Relaxed structures: AgInSe2

In AgInSe2, every In atom was replaced by B, Sc or Tl. Each began in the structure of AgInSe2, and the atoms and the lattice relaxed within its symmetry.

AgInSe2 (I-42d), relaxed in r2SCAN+SOC (our DFT code):
{"group": "I-42d", "cell": {"a": 6.149, "c": 11.874}, "sites": [["Ag", "4a", 0, 0, 0], ["In", "4b", 0, 0, 0.5], ["Se", "8d", 0.2433, 0.75, 0.625]]}

AgBSe2 (I-42d), relaxed in r2SCAN+SOC (our DFT code):
{"group": "I-42d", "cell": {"a": 5.785, "c": 9.136}, "sites": [["Ag", "4a", 0, 0, 0], ["B", "4b", 0, 0, 0.5], ["Se", "8d", 0.1699, 0.75, 0.625]]}

AgScSe2 (I-42d), relaxed in PBEsol (our DFT code):
{"group": "I-42d", "cell": {"a": 5.928, "c": 12.111}, "sites": [["Ag", "4a", 0, 0, 0], ["Sc", "4b", 0, 0, 0.5], ["Se", "8d", 0.2411, 0.75, 0.625]]}

AgScSe2 (I-42d), relaxed in r2SCAN+SOC (our DFT code):
{"group": "I-42d", "cell": {"a": 6.045, "c": 12.099}, "sites": [["Ag", "4a", 0, 0, 0], ["Sc", "4b", 0, 0, 0.5], ["Se", "8d", 0.2358, 0.75, 0.625]]}

AgScSe2 (I-42d), relaxed in HSE06 (our DFT code):
{"group": "I-42d", "cell": {"a": 6.075, "c": 12.123}, "sites": [["Ag", "4a", 0, 0, 0], ["Sc", "4b", 0, 0, 0.5], ["Se", "8d", 0.2332, 0.75, 0.625]]}

AgTlSe2 (I-42d), relaxed in r2SCAN+SOC (our DFT code):
{"group": "I-42d", "cell": {"a": 6.17, "c": 12.228}, "sites": [["Ag", "4a", 0, 0, 0], ["Se", "8d", 0.2435, 0.75, 0.125], ["Tl", "4b", 0, 0, 0.5]]}

AgTlSe2 (I-42d), relaxed in HSE06 (our DFT code):
{"group": "I-42d", "cell": {"a": 6.193, "c": 12.226}, "sites": [["Ag", "4a", 0, 0, 0], ["Se", "8d", 0.2492, 0.75, 0.125], ["Tl", "4b", 0, 0, 0.5]]}

AgTlSe2 (I-42d), relaxed in LDA (CP2K):
{"group": "I-42d", "cell": {"a": 6.05, "c": 12.143}, "sites": [["Ag", "4a", 0, 0, 0], ["Se", "8d", 0.2348, 0.75, 0.125], ["Tl", "4b", 0, 0, 0.5]]}

AgScSe2 (I-42d), held on the lattice of AgInSe2, relaxed in r2SCAN (our DFT code):
{"group": "I-42d", "cell": {"a": 6.151, "c": 11.874}, "sites": [["Ag", "4a", 0, 0, 0], ["Sc", "4b", 0, 0, 0.5], ["Se", "8d", 0.2344, 0.75, 0.625]]}

AgScSe2 (I-42d), held on the lattice of AgInSe2, relaxed in PBEsol (our DFT code):
{"group": "I-42d", "cell": {"a": 6.062, "c": 11.881}, "sites": [["Ag", "4a", 0, 0, 0], ["Sc", "4b", 0, 0, 0.5], ["Se", "8d", 0.2396, 0.75, 0.625]]}

AgScSe2 (I-42d), held on the lattice of AgInSe2, relaxed in r2SCAN+SOC (our DFT code):
{"group": "I-42d", "cell": {"a": 6.149, "c": 11.874}, "sites": [["Ag", "4a", 0, 0, 0], ["Sc", "4b", 0, 0, 0.5], ["Se", "8d", 0.2346, 0.75, 0.625]]}

AgScSe2 (I-42d), held on the lattice of AgInSe2, relaxed in HSE06 (our DFT code):
{"group": "I-42d", "cell": {"a": 6.168, "c": 11.893}, "sites": [["Ag", "4a", 0, 0, 0], ["Sc", "4b", 0, 0, 0.5], ["Se", "8d", 0.2321, 0.75, 0.625]]}
